Orthorhombic AgCuAl6 from first principles

The starting structure is that of CuAl3 (P4/mmm), with 1/2 of the Cu replaced by Ag in one ordered arrangement.

We optimised the atoms and lattice with plane-wave r2SCAN in our DFT code, keeping the symmetry. For comparison we relaxed it with PBEsol (our DFT code) and the machine-learned potential PET-OMAD-S.

Computing times, on virtual CPUs of a shared AMD EPYC server
Method | k-points | One run
r2SCAN (our DFT code) | 7×7×13 | 60 s on 1 CPU
PBEsol (our DFT code) | 7×7×13 | 45 s on 1 CPU
TASK (VASP) | 7×7×13 | not given
rSCAN (GPAW) | 7×7×13 | not given
HSE06 (our DFT code) | 6×6×11 | 78 s on 6 CPUs
PET-OMAD-S | n/a | under 1 s on 1 CPU
One run is the wall time to compute the 8-atom cell from scratch, at fixed geometry with those k-points, plus any analysis of its bands, orbitals and charges, which differs between methods.

The resistivity is only the part that phonons cause in a perfect, ordered crystal, by the Boltzmann equation with harmonic phonons and no thermal expansion. In tests, half of 74 compounds measured 1.1 to 2 times r2SCAN's value, or 1.2 to 2.1 times PBEsol's, in part from their defects. A quarter measured more, carbides often several times as much, and a few about a third less than was computed. The mean over directions is the inverse of the mean conductivity, and is near a polycrystal's value.

The crystal is orthorhombic (Cmmm). Its primitive cell in fractional coordinates:
a, b, c = 8.316, 8.316, 2.799 Å; α, β, γ = 90°, 90°, 140.34°
Al 0.2532 0.7468 0
Al 0.3573 0.1218 0.5
Al 0.6427 0.8782 0.5
Al 0.7468 0.2532 0
Al 0.8782 0.6427 0.5
Al 0.1218 0.3573 0.5
Cu 0 0 0
Ag 0.5 0.5 0

Property | Method and value
Formation energy (eV/atom) | r2SCAN gives −0.030, PBEsol gives −0.058, PET-OMAD-S gives −0.047
Volume per atom (Å³) | r2SCAN gives 15.44, PBEsol gives 15.49, PET-OMAD-S gives 15.39
Resistivity from phonons at 300 K (mean over directions), in μΩ cm | r2SCAN gives 4.74, PBEsol gives 4.99
Bulk modulus (GPa) | PBEsol gives 97, PET-OMAD-S gives 84

It has no band gap in r2SCAN, and the states at the Fermi level are mainly Al p and Al s. It has none in HSE06 either.

At 0 K, r2SCAN finds no imaginary vibration in a supercell of 160 atoms.